Relaxed structures: Au5Ag

A uniaxial stress strained Au5Ag along [010]. Positive strain is tensile. The atoms and the rest of the lattice relaxed, so that the only stress is the imposed one.

Au5Ag (Cmmm), relaxed in r2SCAN (our DFT code):
{"group": "Cmmm", "cell": {"a": 4.088, "b": 12.54, "c": 4.09}, "sites": [["Ag", "2a", 0, 0, 0], ["Au", "2c", 0, 0.5, 0.5], ["Au", "4i", 0, 0.3345, 0], ["Au", "4j", 0, 0.1663, 0.5]]}

Au5Ag (Cmmm), relaxed in PBEsol (our DFT code):
{"group": "Cmmm", "cell": {"a": 4.054, "b": 12.37, "c": 4.05}, "sites": [["Ag", "2a", 0, 0, 0], ["Au", "2c", 0, 0.5, 0.5], ["Au", "4i", 0, 0.3344, 0], ["Au", "4j", 0, 0.1663, 0.5]]}

Au5Ag (Cmmm), relaxed in BEEF-vdW (VASP):
{"group": "Cmmm", "cell": {"a": 4.174, "b": 12.77, "c": 4.187}, "sites": [["Ag", "2a", 0, 0, 0], ["Au", "2c", 0, 0.5, 0.5], ["Au", "4i", 0, 0.3343, 0], ["Au", "4j", 0, 0.1662, 0.5]]}

Au5Ag (Cmmm), relaxed in LDA (SIESTA):
{"group": "Cmmm", "cell": {"a": 4.026, "b": 12.22, "c": 4.028}, "sites": [["Ag", "2a", 0, 0, 0], ["Au", "2c", 0, 0.5, 0.5], ["Au", "4i", 0, 0.3342, 0], ["Au", "4j", 0, 0.1664, 0.5]]}

Au5Ag (Cmmm), -1% uniaxial strain along [010], relaxed in r2SCAN (our DFT code):
{"group": "Cmmm", "cell": {"a": 4.112, "b": 12.414, "c": 4.104}, "sites": [["Ag", "2a", 0, 0, 0], ["Au", "2c", 0, 0.5, 0.5], ["Au", "4i", 0, 0.3344, 0], ["Au", "4j", 0, 0.1663, 0.5]]}

Au5Ag (Cmmm), -1% uniaxial strain along [010], relaxed in PBEsol (our DFT code):
{"group": "Cmmm", "cell": {"a": 4.077, "b": 12.247, "c": 4.063}, "sites": [["Ag", "2a", 0, 0, 0], ["Au", "2c", 0, 0.5, 0.5], ["Au", "4i", 0, 0.3343, 0], ["Au", "4j", 0, 0.1663, 0.5]]}

Au5Ag (Cmmm), -1% uniaxial strain along [010], relaxed in BEEF-vdW (VASP):
{"group": "Cmmm", "cell": {"a": 4.202, "b": 12.642, "c": 4.199}, "sites": [["Ag", "2a", 0, 0, 0], ["Au", "2c", 0, 0.5, 0.5], ["Au", "4i", 0, 0.3342, 0], ["Au", "4j", 0, 0.1662, 0.5]]}

Au5Ag (Cmmm), -1% uniaxial strain along [010], relaxed in HSE06 (our DFT code):
{"group": "Cmmm", "cell": {"a": 4.114, "b": 12.482, "c": 4.095}, "sites": [["Ag", "2a", 0, 0, 0], ["Au", "2c", 0, 0.5, 0.5], ["Au", "4i", 0, 0.3342, 0], ["Au", "4j", 0, 0.1667, 0.5]]}

Au5Ag (Cmmm), -0.5% uniaxial strain along [010], relaxed in r2SCAN (our DFT code):
{"group": "Cmmm", "cell": {"a": 4.1, "b": 12.477, "c": 4.097}, "sites": [["Ag", "2a", 0, 0, 0], ["Au", "2c", 0, 0.5, 0.5], ["Au", "4i", 0, 0.3345, 0], ["Au", "4j", 0, 0.1663, 0.5]]}

Au5Ag (Cmmm), -0.5% uniaxial strain along [010], relaxed in PBEsol (our DFT code):
{"group": "Cmmm", "cell": {"a": 4.066, "b": 12.309, "c": 4.056}, "sites": [["Ag", "2a", 0, 0, 0], ["Au", "2c", 0, 0.5, 0.5], ["Au", "4i", 0, 0.3343, 0], ["Au", "4j", 0, 0.1663, 0.5]]}

Au5Ag (Cmmm), -0.5% uniaxial strain along [010], relaxed in BEEF-vdW (VASP):
{"group": "Cmmm", "cell": {"a": 4.188, "b": 12.705, "c": 4.193}, "sites": [["Ag", "2a", 0, 0, 0], ["Au", "2c", 0, 0.5, 0.5], ["Au", "4i", 0, 0.3342, 0], ["Au", "4j", 0, 0.1662, 0.5]]}

Au5Ag (Cmmm), -0.5% uniaxial strain along [010], relaxed in HSE06 (our DFT code):
{"group": "Cmmm", "cell": {"a": 4.11, "b": 12.545, "c": 4.081}, "sites": [["Ag", "2a", 0, 0, 0], ["Au", "2c", 0, 0.5, 0.5], ["Au", "4i", 0, 0.3342, 0], ["Au", "4j", 0, 0.1667, 0.5]]}

Au5Ag (Cmmm), +0.5% uniaxial strain along [010], relaxed in r2SCAN (our DFT code):
{"group": "Cmmm", "cell": {"a": 4.076, "b": 12.602, "c": 4.084}, "sites": [["Ag", "2a", 0, 0, 0], ["Au", "2c", 0, 0.5, 0.5], ["Au", "4i", 0, 0.3346, 0], ["Au", "4j", 0, 0.1663, 0.5]]}

Au5Ag (Cmmm), +0.5% uniaxial strain along [010], relaxed in PBEsol (our DFT code):
{"group": "Cmmm", "cell": {"a": 4.044, "b": 12.433, "c": 4.043}, "sites": [["Ag", "2a", 0, 0, 0], ["Au", "2c", 0, 0.5, 0.5], ["Au", "4i", 0, 0.3344, 0], ["Au", "4j", 0, 0.1663, 0.5]]}

Au5Ag (Cmmm), +0.5% uniaxial strain along [010], relaxed in BEEF-vdW (VASP):
{"group": "Cmmm", "cell": {"a": 4.16, "b": 12.833, "c": 4.183}, "sites": [["Ag", "2a", 0, 0, 0], ["Au", "2c", 0, 0.5, 0.5], ["Au", "4i", 0, 0.3343, 0], ["Au", "4j", 0, 0.1662, 0.5]]}

Au5Ag (Cmmm), +0.5% uniaxial strain along [010], relaxed in HSE06 (our DFT code):
{"group": "Cmmm", "cell": {"a": 4.102, "b": 12.671, "c": 4.059}, "sites": [["Ag", "2a", 0, 0, 0], ["Au", "2c", 0, 0.5, 0.5], ["Au", "4i", 0, 0.3343, 0], ["Au", "4j", 0, 0.1667, 0.5]]}

Au5Ag (Cmmm), +1% uniaxial strain along [010], relaxed in r2SCAN (our DFT code):
{"group": "Cmmm", "cell": {"a": 4.064, "b": 12.665, "c": 4.08}, "sites": [["Ag", "2a", 0, 0, 0], ["Au", "2c", 0, 0.5, 0.5], ["Au", "4i", 0, 0.3346, 0], ["Au", "4j", 0, 0.1663, 0.5]]}

Au5Ag (Cmmm), +1% uniaxial strain along [010], relaxed in PBEsol (our DFT code):
{"group": "Cmmm", "cell": {"a": 4.035, "b": 12.494, "c": 4.036}, "sites": [["Ag", "2a", 0, 0, 0], ["Au", "2c", 0, 0.5, 0.5], ["Au", "4i", 0, 0.3344, 0], ["Au", "4j", 0, 0.1663, 0.5]]}

Au5Ag (Cmmm), +1% uniaxial strain along [010], relaxed in BEEF-vdW (VASP):
{"group": "Cmmm", "cell": {"a": 4.147, "b": 12.897, "c": 4.179}, "sites": [["Ag", "2a", 0, 0, 0], ["Au", "2c", 0, 0.5, 0.5], ["Au", "4i", 0, 0.3343, 0], ["Au", "4j", 0, 0.1662, 0.5]]}

Au5Ag (Cmmm), +1% uniaxial strain along [010], relaxed in HSE06 (our DFT code):
{"group": "Cmmm", "cell": {"a": 4.1, "b": 12.734, "c": 4.046}, "sites": [["Ag", "2a", 0, 0, 0], ["Au", "2c", 0, 0.5, 0.5], ["Au", "4i", 0, 0.3343, 0], ["Au", "4j", 0, 0.1667, 0.5]]}

Au5Ag (Cmmm), +1% uniaxial strain along [010], relaxed in LDA (SIESTA):
{"group": "Cmmm", "cell": {"a": 4.011, "b": 12.323, "c": 4.015}, "sites": [["Ag", "2a", 0, 0, 0], ["Au", "2c", 0, 0.5, 0.5], ["Au", "4i", 0, 0.3343, 0], ["Au", "4j", 0, 0.1664, 0.5]]}

Au5Ag (Cmmm), +1% uniaxial strain along [010], other dimensions held, relaxed in r2SCAN (our DFT code):
{"group": "Cmmm", "cell": {"a": 4.088, "b": 12.665, "c": 4.091}, "sites": [["Ag", "2a", 0, 0, 0], ["Au", "2c", 0, 0.5, 0.5], ["Au", "4i", 0, 0.3346, 0], ["Au", "4j", 0, 0.1663, 0.5]]}

Au5Ag (Cmmm), +1% uniaxial strain along [010], other dimensions held, relaxed in PBEsol (our DFT code):
{"group": "Cmmm", "cell": {"a": 4.054, "b": 12.494, "c": 4.05}, "sites": [["Ag", "2a", 0, 0, 0], ["Au", "2c", 0, 0.5, 0.5], ["Au", "4i", 0, 0.3344, 0], ["Au", "4j", 0, 0.1664, 0.5]]}

Au5Ag (Cmmm), +1% uniaxial strain along [010], other dimensions held, relaxed in BEEF-vdW (VASP):
{"group": "Cmmm", "cell": {"a": 4.174, "b": 12.897, "c": 4.188}, "sites": [["Ag", "2a", 0, 0, 0], ["Au", "2c", 0, 0.5, 0.5], ["Au", "4i", 0, 0.3343, 0], ["Au", "4j", 0, 0.1663, 0.5]]}

Au5Ag (Cmmm), +1% uniaxial strain along [010], other dimensions held, relaxed in HSE06 (our DFT code):
{"group": "Cmmm", "cell": {"a": 4.106, "b": 12.734, "c": 4.07}, "sites": [["Ag", "2a", 0, 0, 0], ["Au", "2c", 0, 0.5, 0.5], ["Au", "4i", 0, 0.3343, 0], ["Au", "4j", 0, 0.1667, 0.5]]}
